Relaxed structures: Si4CGe3

In Si4CGe3, one Si atom in 16 (next to 1 C) was replaced by P or Co. All runs used one cell of 32 atoms, in which the atoms and the lattice relaxed.

Si4CGe3 (R3m), relaxed in r2SCAN (VASP):
{"group": "R3m", "cell": {"a": 3.752, "c": 36.798}, "sites": [["C", "3a", 0, 0, 0.4341], ["Ge", "3a", 0, 0, 0.1174], ["Ge", "3a", 0, 0, 0.8726], ["Ge", "3a", 0, 0, 0.9389], ["Si", "3a", 0, 0, 0.1826], ["Si", "3a", 0, 0, 0.3825], ["Si", "3a", 0, 0, 0.6292], ["Si", "3a", 0, 0, 0.6928]]}

Si4CGe3 (R3m), relaxed in PBEsol (GPAW):
{"group": "R3m", "cell": {"a": 3.751, "c": 36.92}, "sites": [["C", "3a", 0, 0, 0.5657], ["Ge", "3a", 0, 0, 0.0612], ["Ge", "3a", 0, 0, 0.1275], ["Ge", "3a", 0, 0, 0.8831], ["Si", "3a", 0, 0, 0.307], ["Si", "3a", 0, 0, 0.3704], ["Si", "3a", 0, 0, 0.6172], ["Si", "3a", 0, 0, 0.8179]]}

Si4CGe3 (R3m), relaxed in LDA (CP2K):
{"group": "R3m", "cell": {"a": 3.702, "c": 36.415}, "sites": [["C", "3a", 0, 0, 0.5657], ["Ge", "3a", 0, 0, 0.0613], ["Ge", "3a", 0, 0, 0.1274], ["Ge", "3a", 0, 0, 0.8826], ["Si", "3a", 0, 0, 0.3072], ["Si", "3a", 0, 0, 0.3709], ["Si", "3a", 0, 0, 0.6173], ["Si", "3a", 0, 0, 0.8176]]}

P substituting for Si (next to 1 C) in Si4CGe3 (R3m), 1 in 16, relaxed in r2SCAN (VASP):
{"group": "R3m", "cell": {"a": 7.516, "c": 36.597}, "sites": [["C", "3a", 0, 0, 0.9327], ["C", "9b", 0.0046, 0.5023, 0.9348], ["Ge", "3a", 0, 0, 0.3726], ["Ge", "3a", 0, 0, 0.4402], ["Ge", "3a", 0, 0, 0.6169], ["Ge", "9b", 0.0001, 0.5001, 0.3721], ["Ge", "9b", 0.167, 0.3339, 0.7721], ["Ge", "9b", 0.1696, 0.3393, 0.9499], ["P", "3a", 0, 0, 0.8822], ["Si", "3a", 0, 0, 0.129], ["Si", "3a", 0, 0, 0.1926], ["Si", "3a", 0, 0, 0.6823], ["Si", "9b", 0.0001, 0.5001, 0.1935], ["Si", "9b", 0.0003, 0.5002, 0.6822], ["Si", "9b", 0.0039, 0.5019, 0.8833], ["Si", "9b", 0.1682, 0.3364, 0.4627]]}

P substituting for Si (next to 1 C) in Si4CGe3 (R3m), 1 in 16, relaxed in PBEsol (GPAW):
{"group": "R3m", "cell": {"a": 7.511, "c": 36.685}, "sites": [["C", "3a", 0, 0, 0.9328], ["C", "9b", 0.0033, 0.5017, 0.935], ["Ge", "3a", 0, 0, 0.3726], ["Ge", "3a", 0, 0, 0.4401], ["Ge", "3a", 0, 0, 0.6166], ["Ge", "9b", 0, 0.5, 0.3721], ["Ge", "9b", 0.1671, 0.3341, 0.772], ["Ge", "9b", 0.169, 0.338, 0.9495], ["P", "3a", 0, 0, 0.8823], ["Si", "3a", 0, 0, 0.1293], ["Si", "3a", 0, 0, 0.1929], ["Si", "3a", 0, 0, 0.682], ["Si", "9b", 0.0003, 0.5001, 0.1936], ["Si", "9b", 0.0004, 0.5002, 0.6818], ["Si", "9b", 0.0037, 0.5019, 0.8835], ["Si", "9b", 0.1683, 0.3366, 0.463]]}

P substituting for Si (next to 1 C) in Si4CGe3 (R3m), 1 in 16, relaxed in LDA (CP2K):
{"group": "R3m", "cell": {"a": 7.41, "c": 36.197}, "sites": [["C", "3a", 0, 0, 0.4328], ["C", "9b", 0.0035, 0.5018, 0.435], ["Ge", "3a", 0, 0, 0.1171], ["Ge", "3a", 0, 0, 0.8724], ["Ge", "3a", 0, 0, 0.9399], ["Ge", "9b", 0.1667, 0.3334, 0.2055], ["Ge", "9b", 0.167, 0.334, 0.2719], ["Ge", "9b", 0.1687, 0.3373, 0.4499], ["P", "3a", 0, 0, 0.3822], ["Si", "3a", 0, 0, 0.1823], ["Si", "3a", 0, 0, 0.629], ["Si", "3a", 0, 0, 0.6927], ["Si", "9b", 0.0006, 0.5003, 0.182], ["Si", "9b", 0.0009, 0.5004, 0.6934], ["Si", "9b", 0.0037, 0.5018, 0.3835], ["Si", "9b", 0.1682, 0.3363, 0.9626]]}

Co substituting for Si (next to 1 C) in Si4CGe3 (R3m), 1 in 16, relaxed in r2SCAN (VASP):
{"group": "R3m", "cell": {"a": 7.482, "c": 36.614}, "sites": [["C", "3a", 0, 0, 0.4357], ["C", "9b", 0.0015, 0.5007, 0.4335], ["Co", "3a", 0, 0, 0.3871], ["Ge", "3a", 0, 0, 0.1167], ["Ge", "3a", 0, 0, 0.8729], ["Ge", "3a", 0, 0, 0.9407], ["Ge", "9b", 0.0005, 0.5003, 0.9385], ["Ge", "9b", 0.1667, 0.3334, 0.2053], ["Ge", "9b", 0.1698, 0.3395, 0.4494], ["Si", "3a", 0, 0, 0.182], ["Si", "3a", 0, 0, 0.6286], ["Si", "3a", 0, 0, 0.6922], ["Si", "9b", 0.0006, 0.5003, 0.3819], ["Si", "9b", 0.1672, 0.3344, 0.5154], ["Si", "9b", 0.1685, 0.337, 0.9633], ["Si", "9b", 0.1757, 0.3514, 0.0274]]}

Co substituting for Si (next to 1 C) in Si4CGe3 (R3m), 1 in 16, relaxed in PBEsol (GPAW):
{"group": "R3m", "cell": {"a": 7.425, "c": 36.773}, "sites": [["C", "3a", 0, 0, 0.5574], ["C", "9b", 0.0006, 0.5003, 0.5673], ["Co", "3a", 0, 0, 0.606], ["Ge", "3a", 0, 0, 0.0582], ["Ge", "3a", 0, 0, 0.1253], ["Ge", "3a", 0, 0, 0.8847], ["Ge", "9b", 0.0014, 0.5007, 0.1288], ["Ge", "9b", 0.0059, 0.5029, 0.8853], ["Ge", "9b", 0.1676, 0.3351, 0.3961], ["Si", "3a", 0, 0, 0.3081], ["Si", "3a", 0, 0, 0.3713], ["Si", "3a", 0, 0, 0.8195], ["Si", "9b", 0.0028, 0.5014, 0.6189], ["Si", "9b", 0.0053, 0.5026, 0.8194], ["Si", "9b", 0.0066, 0.5033, 0.3689], ["Si", "9b", 0.0358, 0.5179, 0.3051]]}

Co substituting for Si (next to 1 C) in Si4CGe3 (R3m), 1 in 16, relaxed in LDA (CP2K):
{"group": "R3m", "cell": {"a": 7.336, "c": 36.339}, "sites": [["C", "3a", 0, 0, 0.5597], ["C", "9b", 0.0008, 0.5004, 0.567], ["Co", "3a", 0, 0, 0.6085], ["Ge", "3a", 0, 0, 0.0591], ["Ge", "3a", 0, 0, 0.1259], ["Ge", "3a", 0, 0, 0.8838], ["Ge", "9b", 0.0008, 0.5004, 0.1284], ["Ge", "9b", 0.004, 0.502, 0.8843], ["Ge", "9b", 0.1673, 0.3346, 0.3958], ["Si", "3a", 0, 0, 0.308], ["Si", "3a", 0, 0, 0.3716], ["Si", "3a", 0, 0, 0.8189], ["Si", "9b", 0.002, 0.501, 0.6186], ["Si", "9b", 0.0038, 0.5019, 0.8186], ["Si", "9b", 0.0045, 0.5023, 0.3697], ["Si", "9b", 0.0312, 0.5156, 0.3059]]}
